Relaxed structures: WCo4Al

Films of WCo4Al with (10-10) faces were cut to different thicknesses. Each has the bulk's composition, and bare surfaces. The in-plane lattice was held at the bulk's, and all atoms relaxed.

WCo4Al (P-3m1), spin-polarized, relaxed in r2SCAN+rVV10:
{"group": "P-3m1", "cell": {"a": 4.679, "c": 7.594}, "sites": [["Al", "2d", "1/3", "2/3", 0.5673], ["Co", "1a", 0, 0, 0], ["Co", "1b", 0, 0, 0.5], ["Co", "6i", 0.1713, 0.3426, 0.2526], ["W", "2d", "1/3", "2/3", 0.94]]}

The (10-10) surface of WCo4Al (P-3m1), 4.0 Å film, spin-polarized, relaxed in r2SCAN:
12
Lattice="4.6931 0 0 0 7.6173 0 0 0 15.7091" pbc="T T F"
Co 2.347 5.785 6.498
Al 0 4.416 6.668
W 0 7.229 6.734
Co 1.166 1.937 7.007
Co 3.527 1.937 7.007
Co 2.347 0 7.855
Co 2.347 3.809 7.855
Co 1.166 5.68 8.702
Co 3.527 5.68 8.702
W 0 0.388 8.975
Al 0 3.201 9.041
Co 2.347 1.833 9.211

The (10-10) surface of WCo4Al (P-3m1), 4.0 Å film, spin-polarized, relaxed in PBEsol:
12
Lattice="4.6193 0 0 0 7.4673 0 0 0 15.7091" pbc="T T F"
Co 2.31 5.576 6.503
Al 0 4.156 6.583
W 0 6.892 6.793
Co 1.12 1.871 7.12
Co 3.499 1.871 7.12
Co 2.31 0 7.855
Co 2.31 3.734 7.855
Co 1.12 5.597 8.589
Co 3.499 5.597 8.589
W 0 0.575 8.916
Al 0 3.311 9.126
Co 2.31 1.891 9.206

The (10-10) surface of WCo4Al (P-3m1), 4.0 Å film, spin-polarized, relaxed in r2SCAN+rVV10:
12
Lattice="4.6796 0 0 0 7.5942 0 0 0 15.7091" pbc="T T F"
Co 2.34 5.762 6.5
Al 0 4.393 6.659
W 0 7.202 6.735
Co 1.162 1.93 7.007
Co 3.518 1.93 7.007
Co 2.34 0 7.855
Co 2.34 3.797 7.855
Co 1.162 5.664 8.702
Co 3.518 5.664 8.702
W 0 0.392 8.975
Al 0 3.201 9.05
Co 2.34 1.833 9.209

The (10-10) surface of WCo4Al (P-3m1), 8.0 Å film, spin-polarized, relaxed in r2SCAN:
24
Lattice="4.6931 0 0 0 7.6173 0 0 0 19.7098" pbc="T T F"
Co 2.347 5.672 6.379
Al 0 4.273 6.599
W 0 7.04 6.835
Co 1.132 1.884 7.022
Co 3.561 1.884 7.022
Co 2.347 3.79 7.705
Co 2.347 7.578 7.655
Co 1.159 5.662 8.567
Co 3.534 5.662 8.567
Co 2.347 1.894 9.128
W 0 0.456 9.197
Al 0 3.292 9.21
Al 2.347 4.325 10.5
W 2.347 7.161 10.513
Co 0 5.723 10.582
Co 1.188 1.955 11.143
Co 3.505 1.955 11.143
Co 0 3.827 12.005
Co 0 0.039 12.055
Co 1.214 5.733 12.688
Co 3.479 5.733 12.688
W 2.347 0.577 12.875
Al 2.347 3.345 13.111
Co 0 1.946 13.331

The (10-10) surface of WCo4Al (P-3m1), 8.0 Å film, spin-polarized, relaxed in PBEsol:
24
Lattice="4.6193 0 0 0 7.4673 0 0 0 19.7098" pbc="T T F"
Co 2.31 5.611 6.421
Al 0 4.159 6.592
W 0 6.888 6.866
Co 1.085 1.84 7.151
Co 3.535 1.84 7.151
Co 2.31 3.703 7.663
Co 2.31 0.005 7.788
Co 1.155 5.548 8.526
Co 3.465 5.548 8.526
Co 2.31 1.896 9.18
Al 0 3.293 9.202
W 0 0.497 9.275
W 2.31 6.97 10.434
Al 2.31 4.175 10.507
Co 0 5.571 10.529
Co 1.155 1.92 11.184
Co 3.464 1.92 11.184
Co 0 7.463 11.921
Co 0 3.764 12.047
Co 1.225 5.627 12.559
Co 3.394 5.627 12.559
W 2.31 0.579 12.844
Al 2.31 3.308 13.118
Co 0 1.856 13.288

The (10-10) surface of WCo4Al (P-3m1), 8.0 Å film, spin-polarized, relaxed in r2SCAN+rVV10:
24
Lattice="4.6796 0 0 0 7.5942 0 0 0 19.7098" pbc="T T F"
Co 2.34 5.656 6.382
Al 0 4.254 6.592
W 0 7.014 6.837
Co 1.129 1.874 7.026
Co 3.55 1.874 7.026
Co 2.34 3.776 7.707
Co 2.34 7.556 7.672
Co 1.156 5.643 8.568
Co 3.524 5.643 8.568
Co 2.34 1.893 9.13
W 0 0.458 9.201
Al 0 3.287 9.209
Al 2.34 4.307 10.501
W 2.34 7.136 10.509
Co 0 5.702 10.579
Co 1.184 1.951 11.142
Co 3.496 1.951 11.142
Co 0 0.039 12.038
Co 0 3.818 12.003
Co 1.211 5.721 12.684
Co 3.469 5.721 12.684
W 2.34 0.58 12.873
Al 2.34 3.34 13.117
Co 0 1.938 13.328

The (10-10) surface of WCo4Al (P-3m1), 12.0 Å film, spin-polarized, relaxed in r2SCAN:
36
Lattice="4.6931 0 0 0 7.6173 0 0 0 23.7105" pbc="T T F"
Co 2.347 5.695 6.334
Al 0 4.295 6.551
W 0 7.059 6.815
Co 1.134 1.896 6.991
Co 3.559 1.896 6.991
Co 2.347 7.595 7.643
Co 2.347 3.806 7.653
Co 1.172 5.676 8.521
Co 3.521 5.676 8.521
Co 2.347 1.914 9.094
W 0 0.473 9.198
Al 0 3.307 9.155
Al 2.347 4.335 10.507
Co 0 5.692 10.494
W 2.347 7.169 10.521
Co 1.219 1.933 11.122
Co 3.474 1.933 11.122
Co 0 0 11.855
Co 0 3.809 11.855
Co 1.219 5.685 12.588
Co 3.474 5.685 12.588
W 2.347 0.449 13.19
Co 0 1.925 13.216
Al 2.347 3.282 13.203
W 0 7.144 14.512
Al 0 4.311 14.556
Co 2.347 5.704 14.617
Co 1.172 1.941 15.19
Co 3.521 1.941 15.19
Co 2.347 0.022 16.068
Co 2.347 3.811 16.058
Co 1.134 5.721 16.719
Co 3.559 5.721 16.719
W 0 0.558 16.896
Al 0 3.322 17.16
Co 2.347 1.923 17.377

The (10-10) surface of WCo4Al (P-3m1), 12.0 Å film, spin-polarized, relaxed in PBEsol:
36
Lattice="4.6193 0 0 0 7.4673 0 0 0 23.7105" pbc="T T F"
Co 2.31 5.597 6.415
Al 0 4.169 6.607
W 0 6.893 6.861
Co 1.086 1.855 7.156
Co 3.533 1.855 7.156
Co 2.31 3.707 7.71
Co 2.31 0.009 7.752
Co 1.162 5.577 8.514
Co 3.458 5.577 8.514
Co 2.31 1.86 9.173
Al 0 3.299 9.213
W 0 0.511 9.274
Al 2.31 4.17 10.524
Co 0 5.61 10.484
W 2.31 6.924 10.528
Co 1.178 1.875 11.176
Co 3.441 1.875 11.176
Co 0 0 11.855
Co 0 3.734 11.855
Co 1.178 5.592 12.534
Co 3.441 5.592 12.534
W 2.31 0.543 13.183
Co 0 1.857 13.227
Al 2.31 3.297 13.186
W 0 6.957 14.437
Al 0 4.168 14.497
Co 2.31 5.607 14.538
Co 1.162 1.891 15.196
Co 3.458 1.891 15.196
Co 2.31 3.761 16
Co 2.31 7.458 15.958
Co 1.086 5.612 16.555
Co 3.533 5.612 16.555
W 0 0.574 16.849
Al 0 3.299 17.103
Co 2.31 1.87 17.295

The (10-10) surface of WCo4Al (P-3m1), 12.0 Å film, spin-polarized, relaxed in r2SCAN+rVV10:
36
Lattice="4.6796 0 0 0 7.5942 0 0 0 23.7105" pbc="T T F"
Co 2.34 5.678 6.342
Al 0 4.275 6.549
W 0 7.034 6.821
Co 1.131 1.885 6.999
Co 3.549 1.885 6.999
Co 2.34 3.792 7.661
Co 2.34 7.57 7.664
Co 1.169 5.655 8.527
Co 3.511 5.655 8.527
Co 2.34 1.91 9.1
W 0 0.473 9.206
Al 0 3.299 9.159
Al 2.34 4.318 10.51
Co 0 5.674 10.497
W 2.34 7.144 10.523
Co 1.215 1.927 11.125
Co 3.464 1.927 11.125
Co 0 0 11.855
Co 0 3.797 11.855
Co 1.215 5.668 12.586
Co 3.464 5.668 12.586
W 2.34 0.451 13.188
Co 0 1.92 13.214
Al 2.34 3.277 13.201
W 0 7.122 14.504
Al 0 4.295 14.551
Co 2.34 5.684 14.61
Co 1.169 1.939 15.183
Co 3.511 1.939 15.183
Co 2.34 0.025 16.046
Co 2.34 3.802 16.049
Co 1.131 5.709 16.711
Co 3.549 5.709 16.711
W 0 0.56 16.889
Al 0 3.319 17.161
Co 2.34 1.916 17.368
